Relaxed structures: ZrHf3O8

The Hf and Zr atoms of ZrHf3O8 were arranged in different patterns on the sites that they share. All patterns used one cell of 24 atoms with 8 of these sites, and the atoms and the lattice relaxed.

ZrHf3O8 (P-4m2), relaxed in PBE (Quantum ESPRESSO):
{"group": "P-4m2", "cell": {"a": 4.024, "c": 10.658}, "sites": [["Hf", "1c", 0.5, 0.5, 0.5], ["Hf", "2g", 0, 0.5, 0.749], ["O", "2e", 0, 0, 0.2034], ["O", "2f", 0.5, 0.5, 0.2988], ["O", "2g", 0, 0.5, 0.5478], ["O", "2g", 0, 0.5, 0.9501], ["Zr", "1a", 0, 0, 0]]}

ZrHf3O8 (C2/m), relaxed in PBE (Quantum ESPRESSO):
{"group": "C2/m", "cell": {"a": 8.049, "b": 8.049, "c": 11.391, "beta": 110.69}, "sites": [["Hf", "4i", 0.1876, 0, 0.1255], ["Hf", "8j", 0.1872, 0.2501, 0.6245], ["O", "4i", 0.0865, 0, 0.9239], ["O", "4i", 0.0869, 0.5, 0.9226], ["O", "4i", 0.21, 0, 0.6716], ["O", "4i", 0.2122, 0.5, 0.6728], ["O", "8j", 0.0866, 0.2508, 0.4233], ["O", "8j", 0.2122, 0.2495, 0.1744], ["Zr", "4i", 0.1879, 0.5, 0.1255]]}
